Relaxed structures: YAlO3

In YAlO3 at 2.5 GPa, every Y atom was replaced by Sc, Ga or Bi. Each began in the structure of YAlO3, and the atoms and the lattice relaxed at 2.5 GPa within its symmetry.

ScAlO3 (R-3c), at 2.5 GPa, relaxed in PBEsol:
{"group": "R-3c", "cell": {"a": 5.103, "c": 12.359}, "sites": [["Al", "6b", 0, 0, 0], ["O", "18e", 0, 0.3956, 0.25], ["Sc", "6a", 0, 0, 0.25]]}

GaAlO3 (R-3c), at 2.5 GPa, relaxed in PBEsol:
{"group": "R-3c", "cell": {"a": 4.936, "c": 12.954}, "sites": [["Al", "6b", 0, 0, 0], ["Ga", "6a", 0, 0, 0.25], ["O", "18e", 0, 0.3694, 0.25]]}

BiAlO3 (R-3c), at 2.5 GPa, relaxed in PBEsol:
{"group": "R-3c", "cell": {"a": 5.338, "c": 12.867}, "sites": [["Al", "6b", 0, 0, 0], ["Bi", "6a", 0, 0, 0.25], ["O", "18e", 0, 0.4433, 0.25]]}
